Relaxed structures: Hf3ZrMo8

One point defect at a time was put into Hf3ZrMo8: Mo vacancy (site 2 of 4); Hf vacancy (next to 3 Hf, 12 Mo and 1 Zr). The perfect cell has 36 atoms. Its lattice was held, and the atoms relaxed.

A neutral Mo vacancy (site 2 of 4) in Hf3ZrMo8 (R3m), 36-atom cell, relaxed in PBEsol:
35
Lattice="2.6537 1.5321 8.6638 -7.9611 -4.5963 0 0 -9.1926 0" pbc="T T T"
Hf -5.27 -9.213 0.008
Hf 0.002 -9.15 0.008
Mo -2.654 -7.659 0.541
Mo -5.307 -3.065 0.541
Hf -2.693 -10.704 1.081
Hf -0.001 -6.173 1.081
Hf -5.267 -6.105 1.095
Mo -6.676 -8.399 2.628
Mo -1.272 -3.799 2.619
Mo 0.003 -1.583 2.628
Mo -5.326 -10.716 2.7
Mo -4.005 -8.419 2.703
Mo -1.329 -8.447 2.7
Mo -2.636 -6.108 2.702
Mo -6.64 -3.855 2.703
Mo -3.954 -3.825 2.702
Hf -0.001 -6.126 4.314
Hf -2.652 -1.534 4.314
Hf -5.306 -6.127 4.365
Mo -5.309 -9.191 4.874
Mo -2.653 -4.596 4.873
Mo 0 -0.002 4.874
Zr -2.656 -7.658 5.428
Zr -5.307 -3.067 5.428
Zr -0.001 -3.065 5.377
Mo -3.979 -9.94 7.047
Mo 0.017 -7.668 7.047
Mo -1.352 -5.367 7.045
Mo 1.333 -5.339 7.044
Mo -2.67 -3.084 7.045
Mo -1.303 -0.772 7.044
Mo -5.311 -7.61 7.118
Mo -4.036 -5.395 7.127
Mo 1.369 -0.794 7.118
Hf -0.039 -3.087 8.657

A neutral Hf vacancy (next to 3 Hf, 12 Mo and 1 Zr) in Hf3ZrMo8 (R3m), 36-atom cell, relaxed in PBEsol:
35
Lattice="2.6537 1.5321 8.6638 -7.9611 -4.5963 0 0 -9.1926 0" pbc="T T T"
Hf -5.307 -9.192 0.01
Hf -2.653 -4.596 0.01
Mo -2.645 -7.663 0.539
Mo -5.318 -3.07 0.539
Mo 0.003 -3.055 0.539
Hf -5.314 -6.122 1.08
Hf 0.002 -6.137 1.08
Hf -2.649 -1.529 1.081
Mo -5.3 -10.724 2.703
Mo -6.639 -8.433 2.698
Mo -3.983 -8.421 2.698
Mo -1.318 -8.431 2.686
Mo -2.662 -6.129 2.698
Mo -6.641 -3.834 2.691
Mo -3.976 -3.824 2.703
Mo -1.324 -3.835 2.698
Mo 0 -1.522 2.686
Hf -5.309 -6.122 4.325
Hf 0.005 -6.133 4.325
Hf -2.657 -1.534 4.325
Mo -5.308 -9.189 4.876
Mo -2.651 -4.599 4.876
Mo -0.004 -0.002 4.864
Zr -2.652 -7.661 5.413
Zr -5.31 -3.065 5.431
Zr 0 -3.062 5.413
Mo -5.307 -7.651 7.044
Mo -1.318 -5.367 7.044
Mo -1.334 -0.77 7.047
Mo -3.989 -9.963 7.054
Mo 0.007 -7.666 7.054
Mo -3.982 -5.353 7.055
Mo 1.335 -5.368 7.055
Mo -2.661 -3.069 7.054
Mo 1.326 -0.757 7.054
